Relaxed structures: Sr2AuGa4Ge3

One point defect at a time was put into Sr2AuGa4Ge3: Sr interstitial; Xe interstitial. The perfect cell has 40 atoms. Its lattice was held, and the atoms relaxed.

Sr2AuGa4Ge3 (P-4m2), relaxed in r2SCAN:
{"group": "P-4m2", "cell": {"a": 4.615, "c": 10.204}, "sites": [["Au", "1a", 0, 0, 0], ["Ga", "1c", 0.5, 0.5, 0.5], ["Ga", "1d", 0, 0, 0.5], ["Ga", "2g", 0, 0.5, 0.877], ["Ge", "1b", 0.5, 0.5, 0], ["Ge", "2g", 0, 0.5, 0.6267], ["Sr", "2g", 0, 0.5, 0.2425]]}

Sr2AuGa4Ge3 (P-4m2), relaxed in PBEsol:
{"group": "P-4m2", "cell": {"a": 4.583, "c": 10.136}, "sites": [["Au", "1a", 0, 0, 0], ["Ga", "1c", 0.5, 0.5, 0.5], ["Ga", "1d", 0, 0, 0.5], ["Ga", "2g", 0, 0.5, 0.8767], ["Ge", "1b", 0.5, 0.5, 0], ["Ge", "2g", 0, 0.5, 0.627], ["Sr", "2g", 0, 0.5, 0.2434]]}

A neutral Sr interstitial in Sr2AuGa4Ge3 (P-4m2), 40-atom cell, relaxed in r2SCAN:
41
Lattice="0 9.2309 0 -9.2309 0 0 4.6155 4.6155 10.2038" pbc="T T T"
Ge -2.61 2.391 0.075
Ge -2.511 6.953 0.062
Au -9.013 9.238 0.064
Au -4.646 4.368 0.223
Ge -6.884 7.737 0.171
Au -4.509 9.11 0.247
Ga -6.956 5.417 0.927
Ga -2.159 4.734 1.313
Ga -2.074 9.206 1.303
Ga -6.415 3.033 1.69
Ga -6.559 9.668 1.846
Sr -0.211 2.359 2.415
Sr 0.005 7.002 2.516
Sr -4.508 6.908 2.675
Sr -3.905 2.166 2.853
Ge -7.008 4.838 3.497
Ge -2.233 4.636 3.927
Ge -2.207 9.112 3.999
Ge -6.973 8.674 4.098
Sr -6.899 2.233 4.814
Ga -4.719 4.565 5.059
Ga 0.109 4.62 5.124
Ga -2.21 6.847 5.228
Ga -4.668 9.154 5.244
Ga 0.023 9.168 5.305
Ga -2.121 11.47 5.315
Ga 2.216 6.579 5.366
Ge -4.636 6.81 6.375
Ge -4.459 11.503 6.51
Ge -0.03 6.859 6.587
Ge -0.021 11.51 6.652
Sr -2.345 4.593 7.598
Sr -2.359 9.123 7.734
Sr 2.167 9.172 7.826
Sr 2.167 4.522 7.904
Ga -5.071 6.823 8.858
Ga -0.346 6.688 9.115
Ga -4.695 11.457 9.07
Ga -0.249 11.291 9.156
Ge -2.869 6.813 9.879
Au -4.534 9.114 10.152

A neutral Sr interstitial in Sr2AuGa4Ge3 (P-4m2), 40-atom cell, relaxed in PBEsol:
41
Lattice="0 9.1654 0 -9.1654 0 0 4.5827 4.5827 10.136" pbc="T T T"
Au -9.004 0.016 0.028
Ge -2.638 2.342 0.069
Ge -2.508 6.878 0.06
Au -4.577 4.361 0.217
Ge -6.844 7.8 0.216
Au -4.482 9.076 0.254
Ga -6.894 5.43 0.83
Ga -2.123 4.684 1.308
Ga -2.079 9.135 1.315
Ga -6.37 3.018 1.631
Ga -6.473 9.624 1.949
Sr -0.206 2.33 2.389
Sr 0.021 6.953 2.5
Sr -4.465 6.853 2.668
Sr -3.877 2.194 2.846
Ge -6.949 4.793 3.386
Ge -2.211 4.596 3.9
Ge -2.196 9.068 3.957
Ge -6.919 8.534 4.151
Sr -6.853 2.201 4.752
Ga -4.705 4.524 5.031
Ga 0.126 4.559 5.083
Ga -2.154 6.806 5.181
Ga -4.615 9.109 5.213
Ga 0.013 9.113 5.281
Ga -2.099 11.4 5.279
Ga 2.243 6.409 5.392
Ge -4.532 6.769 6.33
Ge -4.448 11.426 6.482
Ge -0.011 6.808 6.556
Ge 0.001 11.44 6.618
Sr -2.326 4.558 7.529
Sr -2.337 9.057 7.663
Sr 2.152 9.116 7.754
Sr 2.146 4.44 7.87
Ga -5.105 6.781 8.774
Ga -4.646 11.373 9.03
Ga -0.395 6.665 9.056
Ga -0.296 11.239 9.107
Ge -2.891 6.747 9.792
Au -4.497 9.025 10.07

A neutral Xe interstitial in Sr2AuGa4Ge3 (P-4m2), 40-atom cell, relaxed in r2SCAN:
41
Lattice="0 9.2309 0 -9.2309 0 0 4.6155 4.6155 10.2038" pbc="T T T"
Ge -2.493 2.308 0.14
Ge -6.808 2.308 0.191
Au -4.839 4.631 0.179
Ge -6.616 6.923 0.207
Au -4.839 9.216 0.179
Ga -2.493 4.76 1.232
Ga -2.493 9.087 1.232
Ga -7.22 4.679 1.373
Ga -7.22 9.168 1.373
Sr -0.113 2.308 1.818
Sr -0.032 6.923 2.512
Sr -4.648 6.923 2.668
Sr -4.703 2.308 2.763
Ge -2.222 4.796 3.704
Ge -2.222 9.051 3.704
Ge -6.991 4.623 3.929
Ge -6.991 9.223 3.929
Ga -1.743 2.308 4.286
Ga 0.969 2.308 4.489
Ga -4.29 4.592 5.21
Ga -0.105 4.681 5.2
Ga -2.347 6.923 5.172
Ga 2.257 6.923 5.163
Ga -0.105 9.165 5.2
Ga -4.29 9.255 5.21
Ge -3.174 11.539 6.305
Ge -4.65 6.923 6.424
Ge -0.084 6.923 6.505
Xe -6.221 11.539 6.615
Ge -0.495 11.539 6.683
Sr -2.301 4.833 7.934
Sr 2.048 4.938 7.884
Sr 2.048 8.908 7.884
Sr -2.301 9.013 7.934
Ga -4.016 11.539 8.9
Ga -4.619 6.923 8.972
Ga -0.074 6.923 9.106
Ga 0.251 11.539 9.136
Au 4.383 9.372 10.009
Au 4.383 13.705 10.009
Ge 2.655 11.539 10.115

A neutral Xe interstitial in Sr2AuGa4Ge3 (P-4m2), 40-atom cell, relaxed in PBEsol:
41
Lattice="0 9.1654 0 -9.1654 0 0 4.5827 4.5827 10.136" pbc="T T T"
Ge -2.468 2.291 0.141
Ge -6.768 2.291 0.189
Au -4.816 4.594 0.172
Ge -6.563 6.874 0.183
Au -4.816 9.154 0.172
Ga -2.48 4.732 1.215
Ga -2.48 9.016 1.215
Ga -7.178 4.649 1.371
Ga -7.178 9.099 1.371
Sr -0.117 2.291 1.818
Sr -0.036 6.874 2.523
Sr -4.613 6.874 2.637
Sr -4.659 2.291 2.722
Ge -2.226 4.76 3.681
Ge -2.226 8.989 3.681
Ge -6.896 4.583 3.917
Ge -6.896 9.165 3.917
Ga -1.734 2.291 4.253
Ga 0.998 2.291 4.447
Ga -2.342 6.874 5.149
Ga 2.233 6.874 5.127
Ga -4.31 4.554 5.177
Ga -0.105 4.632 5.18
Ga -0.105 9.116 5.18
Ga -4.31 9.194 5.177
Ge -3.195 11.457 6.245
Ge -4.635 6.874 6.4
Ge -0.079 6.874 6.461
Xe 2.969 11.457 6.578
Ge -0.494 11.457 6.658
Sr 2.041 4.911 7.832
Sr 2.041 8.837 7.832
Sr -2.288 4.801 7.86
Sr -2.288 8.947 7.86
Ga -3.99 11.457 8.803
Ga -4.578 6.874 8.927
Ga -0.073 6.874 9.033
Ga 0.302 11.457 9.088
Au 4.369 9.299 9.959
Ge 2.697 11.457 10.025
Au 4.369 13.614 9.959
